Computed properties of HfZrGeSiS2 (Pmm2)

HfZrGeSiS2 was built from Zr2GeSiS2 (P-4m2; itself made from ZrGeSe by substitution) by making a 1 + 1 superlattice of Zr and Hf (001) planes.

We optimised the atoms and lattice with plane-wave PBEsol in VASP, keeping the symmetry. For comparison we relaxed it with the machine-learned potential PET-OMat-S.

Computing times, on virtual CPUs of a shared server
Method | k-points | One run
PBEsol (VASP) | 7×7×3 | not given
r2SCAN (GPAW) | 7×7×3 | 3.7 min on 2 CPUs
HSE06 (VASP) | 4×4×2 | not given
PET-OMat-S | n/a | under 1 s on 1 CPU
One run is the wall time to compute the 6-atom cell from scratch, at fixed geometry with those k-points, plus any analysis of its bands, orbitals and charges, which differs between methods.

The formation energy's elemental references include the S8 molecule.

The crystal is orthorhombic (Pmm2). Its primitive cell in JSON:
{"lattice_angstrom": [[3.551, 0.0, 0.0], [0.0, 3.5518, 0.0], [0.0, 0.0, 7.9408]], "species": ["Si", "S", "S", "Ge", "Hf", "Zr"], "fractional": [[0.5, 0.5, 0.9981], [0.5, 0.0, 0.6211], [0.0, 0.5, 0.3824], [0.0, 0.0, 0.9985], [0.0, 0.5, 0.7267], [0.5, 0.0, 0.2733]]}

Property | PBEsol | PET-OMat-S
Formation energy (eV/atom) | −1.259 | −1.143
Volume per atom (Å³) | 16.69 | 17.29
Bulk modulus (GPa) | n/a | 125

It has no band gap in PBEsol.

At 0 K, PET-OMat-S finds no imaginary vibration in a supercell of 24 atoms.